Relaxed structures: CdSn5Se6

One point defect at a time was put into CdSn5Se6: Se vacancy (site 1 of 2); Sn-on-Se antisite (site 2 of 2); Se-on-Sn antisite (site 3 of 3). The perfect cell has 36 atoms. Its lattice was held, and the atoms relaxed.

CdSn5Se6 (C2/m), relaxed in r2SCAN+rVV10:
{"group": "C2/m", "cell": {"a": 7.282, "b": 12.562, "c": 7.308, "beta": 109.51}, "sites": [["Cd", "2a", 0, 0, 0], ["Se", "4i", 0.2402, 0, 0.7483], ["Se", "8j", 0.2393, 0.1606, 0.2397], ["Sn", "2d", 0, 0.5, 0.5], ["Sn", "4g", 0, 0.3297, 0], ["Sn", "4h", 0, 0.1633, 0.5]]}

CdSn5Se6 (C2/m), relaxed in r2SCANh:
{"group": "C2/m", "cell": {"a": 7.325, "b": 12.608, "c": 7.354, "beta": 109.49}, "sites": [["Cd", "2a", 0, 0, 0], ["Se", "4i", 0.2388, 0, 0.7437], ["Se", "8j", 0.2371, 0.1595, 0.2367], ["Sn", "2d", 0, 0.5, 0.5], ["Sn", "4g", 0, 0.327, 0], ["Sn", "4h", 0, 0.1606, 0.5]]}

CdSn5Se6 (C2/m), relaxed in HSE06:
{"group": "C2/m", "cell": {"a": 7.329, "b": 12.623, "c": 7.36, "beta": 109.52}, "sites": [["Cd", "2a", 0, 0, 0], ["Se", "4i", 0.2396, 0, 0.7445], ["Se", "8j", 0.2377, 0.1598, 0.2376], ["Sn", "2d", 0, 0.5, 0.5], ["Sn", "4g", 0, 0.3277, 0], ["Sn", "4h", 0, 0.1613, 0.5]]}

A neutral Se vacancy (site 1 of 2) in CdSn5Se6 (C2/m), 36-atom cell, relaxed in r2SCAN:
35
Lattice="-1.2017 -6.3152 -6.9343 -1.2017 6.3152 -6.9343 9.7941 0 -6.9283" pbc="T T T"
Se 4.917 0 -19.017
Sn 6.242 -2.069 -17.414
Sn 6.242 2.069 -17.414
Sn 2.558 0 -17.31
Se 7.301 -4.269 -15.469
Se 3.615 -2.113 -15.508
Se 3.615 2.113 -15.508
Se 7.301 4.269 -15.469
Cd 6.06 0 -14.644
Sn 4.971 -4.196 -13.876
Sn 8.568 -2.105 -13.938
Sn 8.568 2.105 -13.938
Sn 4.971 4.196 -13.876
Sn 1.309 -2.115 -13.809
Sn 1.309 2.115 -13.809
Se 2.179 0 -12.033
Se 6.153 -2.268 -11.9
Se 6.153 2.268 -11.9
Sn 7.409 0 -10.408
Sn 3.779 -2.166 -10.284
Sn 0.076 0 -10.311
Sn 3.779 2.166 -10.284
Se 1.18 -1.967 -8.583
Se 4.81 0 -8.597
Se 1.18 1.967 -8.583
Cd 2.514 0 -6.944
Se -0.246 -4.167 -5.431
Se -0.246 4.167 -5.431
Se 3.517 -2.019 -5.204
Se 3.517 2.019 -5.204
Se -0.006 0 -5.145
Sn 1.282 -2.035 -3.491
Sn 1.282 2.035 -3.491
Se 2.317 0 -1.776
Cd 0.042 0 -0.098

A neutral Se vacancy (site 1 of 2) in CdSn5Se6 (C2/m), 36-atom cell, relaxed in PBEsol:
35
Lattice="-1.1776 -6.2549 -6.8443 -1.1776 6.2549 -6.8443 9.649 0 -6.8472" pbc="T T T"
Se 4.924 0 -18.806
Sn 6.13 -2.049 -17.103
Sn 2.488 0 -17.087
Sn 6.13 2.049 -17.103
Se 7.291 -4.225 -15.328
Se 3.649 -2.079 -15.346
Se 3.649 2.079 -15.346
Se 7.291 4.225 -15.328
Cd 5.916 0 -14.451
Sn 4.848 -4.162 -13.671
Sn 1.253 -2.096 -13.66
Sn 8.397 -2.044 -13.719
Sn 8.397 2.044 -13.719
Sn 1.253 2.096 -13.66
Sn 4.848 4.162 -13.671
Se 2.158 0 -11.866
Se 6.115 -2.239 -11.814
Se 6.115 2.239 -11.814
Sn 3.659 -2.138 -10.189
Sn -0.008 0 -10.226
Sn 7.246 0 -10.234
Sn 3.659 2.138 -10.189
Se 1.208 -1.982 -8.522
Se 4.744 0 -8.511
Se 1.208 1.982 -8.522
Cd 9.637 0 -6.858
Cd 2.409 0 -6.816
Se -0.148 -4.114 -5.326
Se -0.148 4.114 -5.326
Se 3.554 -2.016 -5.179
Se 3.554 2.016 -5.179
Se 0.03 0 -5.122
Sn 1.209 -2.063 -3.402
Sn 1.209 2.063 -3.402
Se 2.325 0 -1.72

A neutral Se vacancy (site 1 of 2) in CdSn5Se6 (C2/m), 36-atom cell, relaxed in r2SCAN+rVV10:
35
Lattice="-1.1951 -6.2811 -6.8894 -1.1951 6.2811 -6.8894 9.7285 0 -6.8814" pbc="T T T"
Se 4.912 0 -18.913
Sn 6.201 -2.049 -17.266
Sn 6.201 2.049 -17.266
Sn 2.527 0 -17.2
Se 7.272 -4.243 -15.384
Se 3.612 -2.087 -15.411
Se 3.612 2.087 -15.411
Se 7.272 4.243 -15.384
Cd 5.983 0 -14.526
Sn 4.923 -4.174 -13.777
Sn 8.484 -2.067 -13.834
Sn 8.484 2.067 -13.834
Sn 4.923 4.174 -13.777
Sn 1.285 -2.1 -13.733
Sn 1.285 2.1 -13.733
Se 2.166 0 -11.956
Se 6.128 -2.259 -11.837
Se 6.128 2.259 -11.837
Sn 0.036 0 -10.259
Sn 7.341 0 -10.324
Sn 3.73 -2.152 -10.228
Sn 3.73 2.152 -10.228
Se 1.179 -1.966 -8.547
Se 4.777 0 -8.547
Se 1.179 1.966 -8.547
Cd 2.469 0 -6.883
Se -0.22 -4.131 -5.383
Se -0.22 4.131 -5.383
Se 3.518 -2.017 -5.177
Se 3.518 2.017 -5.177
Se 0.008 0 -5.134
Sn 1.261 -2.045 -3.457
Sn 1.261 2.045 -3.457
Se 2.315 0 -1.749
Cd 0.023 0 -0.066

A neutral Se vacancy (site 1 of 2) in CdSn5Se6 (C2/m), 36-atom cell, relaxed in r2SCANh:
35
Lattice="-1.2031 -6.3038 -6.9337 -1.2031 6.3038 -6.9337 9.7849 0 -6.9241" pbc="T T T"
Se 4.898 0 -19.006
Sn 6.249 -2.052 -17.424
Sn 6.249 2.052 -17.424
Sn 2.559 0 -17.305
Se 3.597 -2.11 -15.502
Se 3.597 2.11 -15.502
Cd 6.029 0 -14.615
Sn 8.563 -2.11 -13.954
Sn 8.563 2.11 -13.954
Sn 4.977 -4.191 -13.88
Sn 4.977 4.191 -13.88
Sn 1.308 -2.109 -13.795
Sn 1.308 2.109 -13.795
Se 2.154 0 -12.03
Se 6.148 -2.275 -11.869
Se 6.148 2.275 -11.869
Sn 7.413 0 -10.42
Sn 3.791 -2.167 -10.272
Sn 0.073 0 -10.286
Sn 3.791 2.167 -10.272
Se 1.172 -1.949 -8.572
Se 4.81 0 -8.586
Se 1.172 1.949 -8.572
Se 8.475 -2.04 -8.518
Se 8.475 2.04 -8.518
Cd 2.525 0 -6.952
Se -0.266 -4.16 -5.453
Se -0.266 4.16 -5.453
Se 3.496 -2.009 -5.197
Se 3.496 2.009 -5.197
Se -0.009 0 -5.135
Sn 1.29 -2.021 -3.506
Sn 1.29 2.021 -3.506
Se 2.305 0 -1.789
Cd 0.051 0 -0.123

A neutral Se vacancy (site 1 of 2) in CdSn5Se6 (C2/m), 36-atom cell, relaxed in HSE06:
35
Lattice="-1.2012 -6.3113 -6.9376 -1.2012 6.3113 -6.9376 9.7928 0 -6.932" pbc="T T T"
Se 4.912 0 -19.028
Sn 6.233 -2.066 -17.418
Sn 6.233 2.066 -17.418
Sn 2.558 0 -17.328
Se 7.305 -4.264 -15.474
Se 7.305 4.264 -15.474
Cd 6.022 0 -14.617
Sn 4.974 -4.198 -13.887
Sn 8.572 -2.118 -13.936
Sn 8.572 2.118 -13.936
Sn 4.974 4.198 -13.887
Sn 1.295 -2.117 -13.809
Sn 1.295 2.117 -13.809
Se 2.132 0 -12.026
Se 6.175 -2.277 -11.901
Se 6.175 2.277 -11.901
Sn 7.421 0 -10.419
Sn 3.773 -2.163 -10.288
Sn 0.055 0 -10.294
Sn 3.773 2.163 -10.288
Se 4.812 -4.185 -8.607
Se 1.192 -1.962 -8.589
Se 4.822 0 -8.6
Se 1.192 1.962 -8.589
Se 4.812 4.185 -8.607
Cd 2.533 0 -6.958
Se -0.24 -4.167 -5.44
Se -0.24 4.167 -5.44
Se 3.518 -2.017 -5.211
Se 3.518 2.017 -5.211
Se 0.001 0 -5.137
Sn 1.284 -2.03 -3.496
Sn 1.284 2.03 -3.496
Se 2.317 0 -1.782
Cd 0.053 0 -0.11

A neutral Sn-on-Se antisite (site 2 of 2) in CdSn5Se6 (C2/m), 36-atom cell, relaxed in r2SCAN:
36
Lattice="-1.2017 -6.3152 -6.9343 -1.2017 6.3152 -6.9343 9.7941 0 -6.9283" pbc="T T T"
Sn 6.103 1.915 -17.298
Se 7.441 -4.178 -15.675
Se 3.802 -2.062 -15.619
Se 0.137 0.04 -15.581
Se 7.37 0.007 -15.624
Se 3.753 2.002 -15.42
Cd 8.551 -6.289 -13.847
Sn 4.887 -4.169 -13.83
Sn 8.51 -2.069 -13.785
Cd 4.815 -0.026 -13.801
Sn 8.556 2.197 -13.806
Sn 4.864 4.168 -13.811
Se 6.156 -1.959 -12.329
Se 6.18 2.08 -12.25
Se 6.192 -6.276 -12.131
Se 2.547 -0.081 -12.123
Sn 3.628 -2.062 -10.404
Sn 7.298 4.198 -10.367
Sn -0.04 0.046 -10.285
Sn 7.314 0.039 -10.339
Sn 3.636 2.035 -10.331
Se 1.384 -2.076 -8.672
Se 4.895 0.032 -8.742
Se 8.779 -1.926 -8.601
Se 1.391 1.911 -8.619
Sn 2.409 -4.24 -7.031
Cd 2.416 -0.013 -6.858
Sn 2.412 4.186 -6.884
Sn -0.039 -4.28 -5.255
Se 3.729 -1.969 -5.346
Se 3.722 2.071 -5.314
Se 0.102 -0.021 -5.228
Se 0.105 4.172 -5.216
Sn 1.117 -2.076 -3.49
Sn 4.833 -0.052 -3.5
Sn 1.173 2.094 -3.455

A neutral Sn-on-Se antisite (site 2 of 2) in CdSn5Se6 (C2/m), 36-atom cell, relaxed in PBEsol:
36
Lattice="-1.1776 -6.2549 -6.8443 -1.1776 6.2549 -6.8443 9.649 0 -6.8472" pbc="T T T"
Sn 6.034 2 -17.084
Se 7.281 -4.145 -15.404
Se 3.7 -2.032 -15.37
Se 0.069 -0.011 -15.362
Se 7.221 0.029 -15.403
Se 3.698 2.02 -15.318
Se 7.356 4.269 -15.326
Sn 4.867 -4.141 -13.687
Sn 8.449 -2.046 -13.684
Cd 4.853 -0.014 -13.694
Sn 4.857 4.172 -13.667
Cd 8.458 6.22 -13.708
Se 6.02 -1.973 -12.077
Se 6.06 -6.236 -11.984
Se -1.13 -2.105 -11.95
Se 2.515 -0.018 -11.988
Se 6.021 2.037 -12.043
Sn 3.641 -2.048 -10.296
Sn 7.256 0.02 -10.261
Sn 3.648 2.076 -10.269
Sn 7.254 4.157 -10.271
Sn 0.056 0.02 -10.228
Se 4.789 0.005 -8.558
Se 1.285 -2.037 -8.498
Se 1.291 1.988 -8.494
Sn 2.425 -4.185 -6.901
Cd 2.44 0.004 -6.831
Sn -1.164 2.12 -6.824
Sn 2.427 4.15 -6.841
Sn -0.045 -4.25 -5.212
Se 3.596 -2.017 -5.198
Se 3.605 2.031 -5.175
Se 0.093 -0.007 -5.15
Sn 4.788 -0.041 -3.455
Sn 1.187 -2.089 -3.44
Sn 1.211 2.075 -3.419

A neutral Sn-on-Se antisite (site 2 of 2) in CdSn5Se6 (C2/m), 36-atom cell, relaxed in r2SCAN+rVV10:
36
Lattice="-1.1951 -6.2811 -6.8894 -1.1951 6.2811 -6.8894 9.7285 0 -6.8814" pbc="T T T"
Sn 6.059 1.949 -17.188
Se 7.371 -4.152 -15.547
Se 3.757 -2.04 -15.502
Se 0.105 0.028 -15.468
Se 7.292 0.016 -15.508
Se 3.71 2.011 -15.351
Sn 4.867 -4.158 -13.749
Sn 8.468 -2.067 -13.713
Cd 4.822 -0.021 -13.736
Sn 8.511 2.156 -13.726
Sn 4.847 4.164 -13.729
Se 6.11 -1.965 -12.212
Se 6.115 2.056 -12.152
Se 6.132 -6.245 -12.061
Se -1.11 -2.122 -12.059
Se 2.526 -0.053 -12.053
Sn 3.617 -2.058 -10.333
Sn 7.281 0.024 -10.288
Sn 3.628 2.048 -10.291
Sn 7.27 4.176 -10.309
Sn -0.017 0.035 -10.249
Se 1.355 -2.056 -8.598
Se 4.843 0.021 -8.65
Se 1.349 1.945 -8.568
Se 8.686 -1.944 -8.547
Sn 2.406 -4.217 -6.954
Cd 9.705 0.004 -6.874
Sn 2.408 4.162 -6.859
Cd 2.419 -0.009 -6.839
Se 3.689 -1.986 -5.28
Se 3.672 2.054 -5.258
Sn -0.047 -4.256 -5.219
Se 0.095 -0.008 -5.194
Sn 1.135 -2.086 -3.461
Sn 4.811 -0.046 -3.47
Sn 1.185 2.078 -3.434

A neutral Sn-on-Se antisite (site 2 of 2) in CdSn5Se6 (C2/m), 36-atom cell, relaxed in HSE06:
36
Lattice="-1.2012 -6.3113 -6.9376 -1.2012 6.3113 -6.9376 9.7928 0 -6.932" pbc="T T T"
Sn 6.1 1.909 -17.285
Se 7.356 0.008 -15.654
Se 3.804 -2.047 -15.63
Se 0.131 0.029 -15.604
Se 3.743 1.998 -15.425
Sn 4.894 -4.143 -13.845
Sn 8.523 -2.07 -13.794
Cd 4.801 -0.035 -13.788
Sn 8.553 2.205 -13.825
Sn 4.859 4.179 -13.803
Se 6.159 -1.969 -12.348
Se 6.167 2.081 -12.264
Sn -1.234 2.018 -12.186
Se 6.185 -6.246 -12.146
Se 2.547 -0.077 -12.114
Sn 3.635 -2.044 -10.412
Sn 7.31 0.05 -10.351
Sn 7.309 4.203 -10.374
Sn -0.04 0.033 -10.288
Sn 3.634 2.028 -10.333
Se 4.904 0.029 -8.755
Se 8.625 2.137 -8.754
Se 1.425 -2.111 -8.642
Se 8.773 -1.92 -8.616
Se 1.393 1.898 -8.605
Sn 2.405 -4.22 -7.058
Cd 2.411 -0.013 -6.852
Cd 9.737 0.02 -6.921
Sn 2.424 4.173 -6.885
Se 3.724 -1.969 -5.346
Se 3.72 2.057 -5.305
Se 0.108 -0.024 -5.211
Se 0.096 4.155 -5.235
Sn 1.126 -2.051 -3.49
Sn 4.833 -0.057 -3.505
Sn 1.179 2.097 -3.466

A neutral Se-on-Sn antisite (site 3 of 3) in CdSn5Se6 (C2/m), 36-atom cell, relaxed in r2SCAN:
36
Lattice="-1.2017 -6.3152 -6.9343 -1.2017 6.3152 -6.9343 9.7941 0 -6.9283" pbc="T T T"
Sn 6.312 -2.048 -17.486
Sn 6.31 2.097 -17.378
Se 7.304 -0.017 -15.685
Se 7.335 4.059 -15.654
Se 3.637 -2.049 -15.589
Se 0.193 -0.013 -15.523
Se 3.741 1.939 -15.549
Sn 1.346 -2.051 -13.959
Cd 5.067 0.014 -13.983
Cd -1.839 0.065 -13.768
Sn 4.639 -4.096 -13.665
Se 5.939 -1.977 -12.239
Se 6.046 2.051 -12.233
Se 2.5 -0.04 -12.109
Se 2.495 4.212 -12.071
Se -1.069 2.1 -12.015
Sn 7.609 0.165 -10.59
Sn 3.816 2.109 -10.497
Sn 3.767 -1.971 -10.442
Sn 0.191 0.01 -10.392
Se 4.852 -0.018 -8.677
Se 1.229 2.078 -8.651
Se 1.417 -1.958 -8.417
Se 8.378 1.358 -7.88
Sn 6.205 -2.057 -7.098
Sn -1.122 2.145 -7.064
Sn 2.612 -4.128 -7.046
Sn -1.007 -2.139 -7.034
Cd 2.579 0.085 -7.004
Se 0.036 -0.2 -5.407
Se -0.112 4.296 -5.381
Se 7.123 0 -5.317
Se 3.542 1.9 -5.154
Sn 1.343 -1.983 -3.55
Sn 4.948 0.024 -3.555
Se -0.41 2.355 -2.87

A neutral Se-on-Sn antisite (site 3 of 3) in CdSn5Se6 (C2/m), 36-atom cell, relaxed in PBEsol:
36
Lattice="-1.1776 -6.2549 -6.8443 -1.1776 6.2549 -6.8443 9.649 0 -6.8472" pbc="T T T"
Se 7.214 -0.003 -15.486
Se 7.278 4.049 -15.5
Se 3.674 -2.02 -15.394
Se 0.161 0.007 -15.39
Se 3.745 2.001 -15.39
Cd 4.936 0.005 -13.757
Cd -1.839 -0.041 -13.599
Sn 4.581 -4.078 -13.496
Se 6.028 2.051 -12.114
Se 5.984 -1.972 -12.043
Se 2.517 -0.014 -12.027
Se -1.038 2.083 -11.953
Sn 7.33 -4.158 -10.353
Sn 7.367 4.188 -10.403
Sn 3.692 -6.22 -10.33
Sn 3.677 -1.996 -10.266
Sn 0.137 -0.021 -10.273
Sn 7.423 0.065 -10.342
Sn 3.71 2.076 -10.329
Se 4.805 0.017 -8.561
Se 1.265 2.078 -8.603
Se 1.431 -1.88 -8.363
Se 8.286 1.367 -7.808
Sn -1.087 -2.151 -6.989
Sn 2.51 -4.093 -6.922
Sn 6.099 -2.04 -6.933
Sn -1.129 2.032 -6.915
Sn 2.487 4.208 -6.939
Cd 2.502 0.085 -6.834
Se 0.011 -0.164 -5.358
Se -0.021 4.19 -5.288
Se 3.671 -2.078 -5.161
Se 7.127 0.022 -5.224
Se 3.459 1.981 -5.079
Sn 1.278 -1.981 -3.472
Se -0.292 2.407 -2.837

A neutral Se-on-Sn antisite (site 3 of 3) in CdSn5Se6 (C2/m), 36-atom cell, relaxed in r2SCAN+rVV10:
36
Lattice="-1.1951 -6.2811 -6.8894 -1.1951 6.2811 -6.8894 9.7285 0 -6.8814" pbc="T T T"
Sn 6.232 2.099 -17.284
Se 7.255 -0.01 -15.582
Se 7.304 4.058 -15.557
Se 3.646 -2.043 -15.478
Se 0.16 -0.005 -15.462
Se 3.734 1.967 -15.451
Sn 1.317 -2.044 -13.875
Cd 5.003 0.007 -13.87
Cd -1.869 0.01 -13.695
Sn 4.601 -4.079 -13.566
Se 6.034 2.053 -12.161
Se 5.951 -1.971 -12.132
Se 2.51 -0.032 -12.06
Se -1.07 2.084 -11.982
Se 2.48 4.206 -12.03
Sn 7.549 0.142 -10.477
Sn 7.453 4.221 -10.475
Sn 3.718 -6.245 -10.398
Sn 3.774 2.09 -10.419
Sn 3.726 -1.978 -10.348
Sn 0.165 -0.009 -10.342
Se 4.822 0.011 -8.604
Se 1.244 2.065 -8.617
Se 1.407 -1.942 -8.4
Se 8.325 1.379 -7.833
Sn 2.56 -4.104 -6.986
Sn -1.041 -2.136 -7.001
Sn 6.162 -2.042 -7.019
Sn -1.123 2.096 -7.015
Cd 2.546 0.075 -6.925
Se 0.034 -0.187 -5.383
Se 7.124 0.002 -5.252
Se -0.082 4.241 -5.343
Se 3.498 1.934 -5.095
Sn 1.32 -1.982 -3.517
Se -0.358 2.352 -2.861

A neutral Se-on-Sn antisite (site 3 of 3) in CdSn5Se6 (C2/m), 36-atom cell, relaxed in HSE06:
36
Lattice="-1.2012 -6.3113 -6.9376 -1.2012 6.3113 -6.9376 9.7928 0 -6.932" pbc="T T T"
Sn 6.302 -2.018 -17.502
Sn 6.313 2.077 -17.372
Se 7.314 -0.03 -15.686
Se 7.314 4.039 -15.683
Se 3.629 -2.039 -15.613
Se 3.736 1.925 -15.581
Se 0.236 -0.008 -15.491
Sn 1.353 -2.053 -13.959
Cd 5.086 0.018 -13.99
Cd -1.807 0.107 -13.763
Sn 4.642 -4.093 -13.679
Se 5.931 -1.994 -12.254
Se 6.039 2.04 -12.242
Se 2.493 -0.042 -12.102
Se 2.506 4.214 -12.055
Se -1.049 2.121 -11.994
Sn 7.582 0.159 -10.619
Sn 3.803 2.102 -10.501
Sn 3.76 -1.972 -10.442
Sn 0.197 0.013 -10.382
Se 4.86 -0.035 -8.689
Se 1.231 2.09 -8.647
Se 1.425 -1.959 -8.395
Se 8.382 1.345 -7.893
Sn 6.176 -2.073 -7.114
Sn -1.132 2.173 -7.069
Sn 2.638 -4.127 -7.033
Sn -1.01 -2.15 -7.025
Cd 2.582 0.099 -7.032
Se 0.01 -0.208 -5.407
Se 7.094 0.005 -5.359
Se -0.12 4.321 -5.383
Se 3.575 1.867 -5.155
Sn 1.337 -1.963 -3.553
Sn 4.969 0.004 -3.573
Se -0.453 2.354 -2.88
